Relaxed structures: HgZn7S6Se2

One point defect at a time was put into HgZn7S6Se2: Zn-on-S antisite (site 5 of 6); S vacancy (site 6 of 6); Zn vacancy (site 5 of 7). The perfect cell has 32 atoms. Its lattice was held, and the atoms relaxed.

A neutral Zn-on-S antisite (site 5 of 6) in HgZn7S6Se2 (Cm), 32-atom cell, relaxed in PBE:
32
Lattice="0 -7.8707 0 1.7504 -3.9354 -6.6223 11.6179 1.9677 6.6099" pbc="T T T"
Zn 1.491 -9.86 -5.562
S 3.757 -9.85 -4.871
S 3.736 -5.891 -4.921
Zn 4.228 -7.841 -3.671
Zn 4.265 -3.964 -3.664
S 6.511 -7.79 -3.059
S 6.538 -4.01 -3.049
Se 2.91 -7.862 -1.578
Se 2.93 -3.944 -1.582
Hg 6.806 -7.83 -0.524
Hg 6.814 -3.979 -0.509
Zn 3.362 -5.906 -0.164
Zn 3.362 -1.966 -0.195
Se 9.374 -7.836 0.055
Se 9.384 -3.977 0.052
S 5.598 -1.968 0.463
S 5.574 -5.905 0.587
Zn 13.087 -3.914 1.026
Zn 9.798 -1.971 1.394
Zn 9.916 -5.909 1.526
S 12.195 -5.903 1.971
S 12.078 -1.968 1.98
Zn 5.932 -1.969 2.753
Zn 5.699 -5.895 2.932
Zn 8.156 -5.897 3.312
S 8.298 -1.973 3.253
Zn 12.162 -5.9 4.353
Zn 12.189 -1.971 4.364
Zn 8.898 -3.789 4.584
Zn 8.895 -0.142 4.567
S 11.153 -0.007 5.247
S 11.156 -3.927 5.263

A neutral S vacancy (site 6 of 6) in HgZn7S6Se2 (Cm), 32-atom cell, relaxed in PBE:
31
Lattice="0 -7.8707 0 1.7504 -3.9354 -6.6223 11.6179 1.9677 6.6099" pbc="T T T"
Zn 1.466 -5.946 -4.994
S 3.734 -9.842 -4.887
S 3.76 -5.92 -4.83
Zn 4.322 -3.914 -3.652
Zn 4.267 -7.913 -3.574
S 6.629 -3.883 -3.156
S 6.602 -7.824 -3.124
Zn 0.652 -4.286 -2.323
Se 2.684 -7.944 -1.614
Se 2.916 -3.95 -1.573
Hg 6.782 -7.893 -0.573
Hg 6.924 -3.946 -0.609
Zn 3.313 -5.994 -0.216
Zn 3.346 -1.931 -0.182
Se 9.508 -3.851 -0.081
Se 9.337 -7.819 0.061
S 5.568 -5.874 0.408
S 5.589 -2.007 0.466
Zn 13.084 -7.834 1.049
Zn 9.709 -5.791 1.391
Zn 9.671 -1.957 1.447
S 12.004 -5.948 2.016
S 12.023 -1.951 2.005
Zn 5.968 -5.837 2.714
Zn 6.017 -1.91 2.771
S 8.289 -5.761 3.272
S 8.365 -1.805 3.379
Zn 11.663 -6.399 4.474
Zn 8.82 -3.82 4.534
Zn 9.402 0.265 4.532
S 11.076 -3.993 5.296

A neutral Zn vacancy (site 5 of 7) in HgZn7S6Se2 (Cm), 32-atom cell, relaxed in PBE:
31
Lattice="0 -7.8707 0 1.7504 -3.9354 -6.6223 11.6179 1.9677 6.6099" pbc="T T T"
S 3.74 -9.842 -4.901
S 3.747 -5.899 -4.921
Zn 4.291 -7.862 -3.69
Zn 4.296 -3.944 -3.686
S 6.599 -7.853 -3.096
S 6.6 -3.954 -3.091
Se 2.901 -7.869 -1.627
Se 2.91 -3.936 -1.613
Hg 6.93 -7.839 -0.524
Hg 6.922 -3.969 -0.517
Zn 3.335 -5.911 -0.195
Zn 3.362 -1.96 -0.204
Se 9.403 -7.741 0.184
Se 9.398 -4.066 0.184
S 5.619 -1.965 0.441
S 5.57 -5.908 0.496
Zn 13.033 -7.815 1.061
Zn 13.037 -3.989 1.055
Zn 9.752 -1.969 1.464
S 12.011 -5.9 1.915
S 12.062 -1.968 1.972
Zn 5.968 -5.903 2.837
Zn 5.978 -1.968 2.759
S 8.3 -1.968 3.368
S 8.206 -5.903 3.457
Zn 12.109 -5.902 4.249
Zn 12.114 -1.966 4.351
Zn 8.838 -3.966 4.613
Zn 8.835 0.029 4.613
S 11.129 0.013 5.247
S 11.132 -3.946 5.25
